HfZr5AlAs2 (Amm2)

HfZr5AlAs2 was built from Zr6AlAs2 (P-62m) by replacing 16.7% of the Zr by Hf in an ordered pattern.

Method
We optimised the atoms and lattice with plane-wave r2SCAN in our DFT code, keeping the symmetry. For comparison we relaxed it with the hybrid HSE06 (our DFT code) and PBEsol (our DFT code).

Computing times, on virtual CPUs of a shared AMD EPYC server
Method | k-points | One run
r2SCAN (our DFT code) | 5×5×9 | 1.8 min on 1 CPU
PBEsol (our DFT code) | 5×5×9 | 71 s on 1 CPU
LAK (VASP) | 5×5×9 | not given
HSE06 (our DFT code) | 5×5×9 | 69 s on 8 CPUs
HISS (our DFT code) | 5×5×9 | 84 s on 8 CPUs
One run is the wall time to compute the 9-atom cell from scratch, at fixed geometry with those k-points, plus any analysis of its bands, orbitals and charges, which differs between methods.

HSE06 tends to make a metal's bands too wide and its moments too large, so a GGA is often nearer to measurement. The density of states is a broadened average over interpolated bands, and can be 20% or more from the value at the Fermi level itself.

Structure
The crystal is orthorhombic (Amm2). Its primitive cell in POSCAR format:
HfZr5AlAs2
1.0
7.3527 -0.0101 0
-3.685 6.3827 0
0 0 3.8832
Al As Hf Zr
1 2 1 5
Direct
0 0.9982 0
0.669 0.3348 0.5
0.331 0.6658 0.5
0 0.5918 0
0.5899 0.0008 0
0.4101 0.4109 0
0 0.253 0.5
0.2545 0.9996 0.5
0.7455 0.7451 0.5

Properties
Formation energy (eV/atom): r2SCAN gives −0.800, HSE06 gives −0.831, PBEsol gives −0.740
Volume per atom (Å³): r2SCAN gives 20.23, HSE06 gives 20.07, PBEsol gives 19.65
Bulk modulus (GPa): r2SCAN gives 125, PBEsol gives 128
Density of states within 0.4 eV of E_F (states/eV per atom): r2SCAN gives 0.42, HSE06 gives 0.28, PBEsol gives 0.54
Shear modulus (GPa): r2SCAN gives 68, PBEsol gives 67
Debye temperature from elasticity (K): r2SCAN gives 368, PBEsol gives 364

It has no band gap in r2SCAN, and the states at the Fermi level are mainly Zr d. It has none in HSE06 or HISS either.

Stability
At 0 K, PBEsol finds no imaginary vibration at the zone centre. Its r2SCAN energy of mixing from Zr6AlAs2 and Hf6AlAs2 in the P-62m structure is +17 meV/atom.